HgMnFeO4 (Pc)

The starting structure is that of LiFeSnO4 (Pmc21), with Fe replaced by Mn, Sn replaced by Fe, and Li replaced by Hg.

Method
VASP relaxed the atoms and the lattice in PBE+U, with PBE PAW potentials (O, Mn_pv, Fe_pv, Hg), a 520 eV cutoff, Gaussian smearing of 0.05 eV, U = 3.9 eV on Mn d, U = 5.3 eV on Fe d and 4×4×2 k-points along the computed cell's own vectors. r2SCAN was run once at that geometry, with no U, from the same starting spins. The spins are collinear and spin–orbit coupling is left out, so no moment has an orbital part. An atom's moment is the part within a sphere round it, so the atoms' moments needn't add up to the cell's. In a test, such moments on V to Ni lay typically 0.2 to 0.4 μB from measured ordered moments. In a test, a search of spin orders like the one below ended with antiparallel spins for three in four known antiferromagnets, and with parallel ones for seven in eight ferromagnets.

Computing times, on virtual CPUs of a shared Intel Xeon server
Method | k-points | Work | Runs | Total CPU time
PBE+U (VASP) | 4×4×2 | 1 cell of 28 atoms, relaxed | 23 | 14 h
r2SCAN (VASP) | 4×4×2 | 1 cell of 28 atoms, fixed geometry | 1 | 85 min
A total includes any relaxation, mostly from another method's geometry, and further runs for band edges, spin states, other properties or references, whose cells and meshes can differ.

A machine-learned potential finds that the relaxed structure, once disturbed, distorts and gains about 36 meV per atom or more. The PBE+U formation energy is against the pure elements, each relaxed by the same method but with no U on Mn or Fe. It includes the fitted corrections of Wang et al. (2021) that the Materials Project uses: −0.687 eV for each O, −1.668 eV for each Mn and −2.256 eV for each Fe. In a test on known compounds, such values lay typically 0.05 eV per atom from measured enthalpies, and over 0.18 in one case of ten. It doesn't show whether the crystal is stable against other compounds.

Structure
The crystal is monoclinic (Pc). Its 28-atom cell in fractional coordinates:
a, b, c = 5.733, 6.04, 9.91 Å; α, β, γ = 89.14°, 90°, 90°
O 0.9028 0.9765 0.5498
O 0.597 0.9836 0.7431
O 0.0972 0.9765 0.0498
O 0.403 0.9836 0.2431
O 0.5556 0.7313 0.4718
O 0.1131 0.7357 0.7807
O 0.8869 0.7357 0.2807
O 0.4444 0.7313 0.9718
O 0.9028 0.4765 0.5498
O 0.597 0.4836 0.7431
O 0.0972 0.4765 0.0498
O 0.403 0.4836 0.2431
O 0.5556 0.2313 0.4718
O 0.1131 0.2357 0.7807
O 0.8869 0.2357 0.2807
O 0.4444 0.2313 0.9718
Mn 0.763 0.7314 0.6602
Mn 0.237 0.7314 0.1602
Mn 0.763 0.2314 0.6602
Mn 0.237 0.2314 0.1602
Fe 0.7101 0.9825 0.3533
Fe 0.2899 0.9825 0.8533
Fe 0.7101 0.4825 0.3533
Fe 0.2899 0.4825 0.8533
Hg 0.7652 0.8591 0.0122
Hg 0.2348 0.8591 0.5122
Hg 0.7652 0.3591 0.0122
Hg 0.2348 0.3591 0.5122

Spin moments in μB, in the same order of atoms:
PBE+U: 0.02 −0.05 −0.02 0.05 0.04 0.00 0.00 −0.04 −0.02 0.05 0.02 −0.05 −0.04 0.00 0.00 0.04 3.88 −3.88 −3.88 3.88 4.26 −4.26 −4.26 4.26 0.01 −0.01 −0.01 0.01
r2SCAN: 0.04 −0.07 −0.04 0.07 0.06 0.00 0.00 −0.06 −0.04 0.07 0.04 −0.07 −0.06 0.00 0.00 0.06 3.73 −3.73 −3.73 3.73 4.04 −4.04 −4.04 4.04 0.01 −0.01 −0.01 0.01

Results
Property | Method and value
Net spin moment of the 28-atom cell | PBE+U gives 0.00 μB, r2SCAN gives 0.00 μB
Formation energy | PBE+U gives −1.433 eV/atom
Volume | PBE+U gives 12.26 Å³ per atom

In PBE+U the state given has antiparallel spins that cancel, and a gap at the computed k-points. Its spins started with sizes of 5 μB on Mn and 5 μB on Fe. The cell was doubled to hold this order. The crystal was first relaxed from a start with parallel spins, and two other patterns of signs were then tried at that geometry. The lower lay 36 meV per atom of Fe or Mn below the first state, so it was relaxed in its turn and is the one given. The first had parallel spins, with a net moment of 36.00 μB for this cell. An order that wasn't tried may lie lower. The relaxation kept the symmetry of the atoms and their starting spins. Any distortions of under 0.02 Å were then averaged out. The crystal started in the space group Pmc21 and ended in Pc. That change may belong to this one state at 0 K, and need not be seen in a sample.